PbMg2O3 (Immm)

This crystal was modelled from BaMg2O3 (Immm) by replacing Ba by Pb.

VASP relaxed the cell in HSE06, with PBE PAW potentials (O, Mg, Pb_d), a 520 eV cutoff, Gaussian smearing of 0.02 eV, 25% exact exchange screened at 0.2 1/Å, and energies, forces and stresses corrected to twice the k-points along each axis by r2SCAN's change. That geometry also served for RPA@r2SCAN (VASP). A copy was also relaxed with r2SCAN (VASP).

Computing times, on virtual CPUs of a shared Intel Xeon server
Method | k-points | One run
HSE06 (VASP) | 5×5×5 | 4.3 min on 16 CPUs
r2SCAN (VASP) | 8×8×8 | 2.3 min on 1 CPU
TM (VASP) | 8×8×8 | 2.8 min on 1 CPU
mBJ (VASP) | 8×8×8 | 1.8 min on 1 CPU
SCAN0 (VASP) | 4×4×4 | 2.2 min on 6 CPUs
RPA@r2SCAN (VASP) | n/a | 35 min on 16 CPUs
One run is the wall time to compute the 6-atom cell from scratch, at fixed geometry with those k-points, plus any analysis of its bands, orbitals and charges, which differs between methods. Semilocal runs correct the energies, forces and stresses of HSE06 (VASP) for a coarse k-mesh, and a single run's time leaves them out. The RPA's time for a cell covers about twenty starts of its program, on the primitive cell and several k-meshes, which count as one run.

A machine-learned potential finds that this structure, once disturbed, distorts and gains at least 23 meV per atom. Spin-orbit coupling is left out of the properties listed below, though the crystal holds Pb. The RPA's numerical error is about 5 meV per atom in a crystal with a clear gap and 15 in one without, or at times three times that, so it doesn't resolve smaller differences. The HSE06 k-mesh is coarse, which can put its gap about 0.05 eV off.

The crystal is orthorhombic (Immm). Its primitive cell in POSCAR format:
PbMg2O3
1.0
-3.4175 0 0
0 4.129 0
1.7088 -2.0645 -5.2914
O Mg Pb
3 2 1
Direct
0.5 0.5 0
0.294 0.794 0.5879
0.706 0.206 0.4121
0.6898 0.6898 0.3796
0.3102 0.3102 0.6204
0 0 0

Band gap (eV): HSE06 gives 2.71, r2SCAN gives 2.20
Formation energy (eV/atom): HSE06 gives −2.072, r2SCAN gives −2.276, RPA@r2SCAN gives −2.271
Volume per atom (Å³): HSE06 gives 12.44, r2SCAN gives 12.44
Harmonic-mean electron mass (m_e): HSE06 gives 0.304, r2SCAN gives 0.311

In HSE06 the gap is direct. SCAN0 typically makes a semiconductor's gap 0.7 eV too wide. The hybrid SCAN0 in the program VASP disagrees on the band gap, giving 3.59 eV.

At 0 K, the machine-learned potential MACE-MPA-0 finds it unstable, with imaginary vibration at the zone centre (down to 127i cm⁻¹).